Relaxed structures: CaSe

A uniaxial stress strained CaSe along [111]. Positive strain is tensile. The atoms and the rest of the lattice relaxed, so that the only stress is the imposed one.

CaSe (Fm-3m), relaxed in optB88-vdW (SIESTA):
{"group": "Fm-3m", "cell": {"a": 5.947}, "sites": [["Ca", "4a", 0, 0, 0], ["Se", "4b", 0, 0, 0.5]]}

CaSe (Fm-3m), +0.5% uniaxial strain along [111], relaxed in r2SCAN (VASP):
{"group": "R-3m", "cell": {"a": 4.197, "c": 10.345}, "sites": [["Ca", "3a", 0, 0, 0], ["Se", "3b", 0, 0, 0.5]]}

CaSe (Fm-3m), +0.5% uniaxial strain along [111], relaxed in PBEsol (Quantum ESPRESSO):
{"group": "R-3m", "cell": {"a": 4.143, "c": 10.214}, "sites": [["Ca", "3a", 0, 0, 0], ["Se", "3b", 0, 0, 0.5]]}

CaSe (Fm-3m), +0.5% uniaxial strain along [111], relaxed in LDA (VASP):
{"group": "R-3m", "cell": {"a": 4.097, "c": 10.101}, "sites": [["Ca", "3a", 0, 0, 0], ["Se", "3b", 0, 0, 0.5]]}

CaSe (Fm-3m), +0.5% uniaxial strain along [111], relaxed in optB88-vdW (SIESTA):
{"group": "R-3m", "cell": {"a": 4.2, "c": 10.352}, "sites": [["Ca", "3a", 0, 0, 0], ["Se", "3b", 0, 0, 0.5]]}

CaSe (Fm-3m), +1% uniaxial strain along [111], relaxed in r2SCAN (VASP):
{"group": "R-3m", "cell": {"a": 4.192, "c": 10.397}, "sites": [["Ca", "3a", 0, 0, 0], ["Se", "3b", 0, 0, 0.5]]}

CaSe (Fm-3m), +1% uniaxial strain along [111], relaxed in PBEsol (Quantum ESPRESSO):
{"group": "R-3m", "cell": {"a": 4.138, "c": 10.265}, "sites": [["Ca", "3a", 0, 0, 0], ["Se", "3b", 0, 0, 0.5]]}

CaSe (Fm-3m), +1% uniaxial strain along [111], relaxed in LDA (VASP):
{"group": "R-3m", "cell": {"a": 4.091, "c": 10.152}, "sites": [["Ca", "3a", 0, 0, 0], ["Se", "3b", 0, 0, 0.5]]}

CaSe (Fm-3m), +1% uniaxial strain along [111], relaxed in optB88-vdW (SIESTA):
{"group": "R-3m", "cell": {"a": 4.195, "c": 10.404}, "sites": [["Ca", "3a", 0, 0, 0], ["Se", "3b", 0, 0, 0.5]]}

CaSe (Fm-3m), +1.5% uniaxial strain along [111], relaxed in r2SCAN (VASP):
{"group": "R-3m", "cell": {"a": 4.186, "c": 10.448}, "sites": [["Ca", "3a", 0, 0, 0], ["Se", "3b", 0, 0, 0.5]]}

CaSe (Fm-3m), +1.5% uniaxial strain along [111], relaxed in PBEsol (Quantum ESPRESSO):
{"group": "R-3m", "cell": {"a": 4.132, "c": 10.316}, "sites": [["Ca", "3a", 0, 0, 0], ["Se", "3b", 0, 0, 0.5]]}

CaSe (Fm-3m), +1.5% uniaxial strain along [111], relaxed in LDA (VASP):
{"group": "R-3m", "cell": {"a": 4.086, "c": 10.202}, "sites": [["Ca", "3a", 0, 0, 0], ["Se", "3b", 0, 0, 0.5]]}

CaSe (Fm-3m), +1.5% uniaxial strain along [111], relaxed in optB88-vdW (SIESTA):
{"group": "R-3m", "cell": {"a": 4.19, "c": 10.455}, "sites": [["Ca", "3a", 0, 0, 0], ["Se", "3b", 0, 0, 0.5]]}

CaSe (Fm-3m), +1.5% uniaxial strain along [111], other dimensions held, relaxed in r2SCAN (VASP):
{"group": "R-3m", "cell": {"a": 4.202, "c": 10.448}, "sites": [["Ca", "3a", 0, 0, 0], ["Se", "3b", 0, 0, 0.5]]}

CaSe (Fm-3m), +1.5% uniaxial strain along [111], other dimensions held, relaxed in PBEsol (Quantum ESPRESSO):
{"group": "R-3m", "cell": {"a": 4.149, "c": 10.316}, "sites": [["Ca", "3a", 0, 0, 0], ["Se", "3b", 0, 0, 0.5]]}

CaSe (Fm-3m), +1.5% uniaxial strain along [111], other dimensions held, relaxed in LDA (VASP):
{"group": "R-3m", "cell": {"a": 4.103, "c": 10.202}, "sites": [["Ca", "3a", 0, 0, 0], ["Se", "3b", 0, 0, 0.5]]}

CaSe (Fm-3m), +1.5% uniaxial strain along [111], other dimensions held, relaxed in optB88-vdW (SIESTA):
{"group": "R-3m", "cell": {"a": 4.205, "c": 10.455}, "sites": [["Ca", "3a", 0, 0, 0], ["Se", "3b", 0, 0, 0.5]]}
